Computed properties of Pt5Te (C2/m)

This crystal was modelled from Pd5Te (C2/m) by replacing Pd by Pt.

Method
PBEsol: plane-wave DFT (our DFT code), gave the structure
r2SCAN: meta-GGA DFT (our DFT code), relaxed for itself
vdW-DF3-opt2: plane-wave DFT (Quantum ESPRESSO), relaxed for itself

Computing times, on virtual CPUs of a shared AMD EPYC server
Method | k-points | One run
PBEsol (our DFT code) | 11×11×8 | 95 s on 1 CPU
vdW-DF3-opt2 (Quantum ESPRESSO) | 11×11×8 | not given
r2SCAN (our DFT code) | 11×11×8 | 71 s on 1 CPU
One run is the wall time to compute the 6-atom cell from scratch, at fixed geometry with those k-points, plus any analysis of its bands, orbitals and charges, which differs between methods.

A machine-learned potential finds that this structure, once disturbed, distorts and gains at least 10 meV per atom. vdW-DF3-opt2 is a nonlocal van der Waals functional of the third generation, whose exchange and kernel were fitted together to molecular dimers. The density of states is a broadened average over interpolated bands, and can be 20% or more from the value at the Fermi level itself.

Properties
Property | Method and value
Formation energy (eV/atom) | PBEsol gives 0.032, r2SCAN gives 0.069, vdW-DF3-opt2 gives 0.061
Volume per atom (Å³) | PBEsol gives 16.13, r2SCAN gives 16.42, vdW-DF3-opt2 gives 16.54
Bulk modulus (GPa) | PBEsol gives 229, r2SCAN gives 214
Density of states within 0.4 eV of E_F (states/eV per atom) | PBEsol gives 0.88, r2SCAN gives 0.82, vdW-DF3-opt2 gives 0.90

It has no band gap in PBEsol, and the states at the Fermi level are mainly Pt d. The machine-learned potential PET-OMat-S has no result, as it relaxes the crystal to another structure.

Stability
At 0 K, PBEsol finds no imaginary vibration at the zone centre, though r2SCAN finds it unstable, with imaginary vibration at the zone centre (down to 47i cm⁻¹). In PBEsol it is unstable against its elements.

Structure
The crystal is monoclinic (C2/m). Its primitive cell in POSCAR format:
Pt5Te
1.0
4.46 -2.0217 0.4691
4.46 2.0217 0.4691
-2.3932 0 5.1159
Pt Te
5 1
Direct
0 0 0
0.3353 0.3353 0.6727
0.6647 0.6647 0.3273
0.3276 0.3276 0.1611
0.6724 0.6724 0.8389
0 0 0.5